Relaxed structures: MnPtSb

One point defect at a time was put into MnPtSb: Mn vacancy; Sb-on-Mn antisite; Sb interstitial. The perfect cell has 24 atoms. Its lattice was held, and the atoms relaxed.

A neutral Sb interstitial in MnPtSb (F-43m), 24-atom cell, spin-polarized, relaxed in PBE (VASP):
{"group": "R3m", "cell": {"a": 8.81, "c": 21.581}, "sites": [["Mn", "3a", 0, 0, 0.2537], ["Mn", "3a", 0, 0, 0.6309], ["Mn", "9b", 0.0021, 0.5011, 0.7553], ["Mn", "9b", 0.1699, 0.3397, 0.5874], ["Pt", "3a", 0, 0, 0.3808], ["Pt", "3a", 0, 0, 0.8818], ["Pt", "9b", 0.1685, 0.337, 0.7125], ["Pt", "9b", 0.1707, 0.3414, 0.2134], ["Sb", "3a", 0, 0, 0.0052], ["Sb", "3a", 0, 0, 0.5017], ["Sb", "3a", 0, 0, 0.7584], ["Sb", "9b", 0.0137, 0.5069, 0.0028], ["Sb", "9b", 0.1732, 0.3464, 0.841]]}
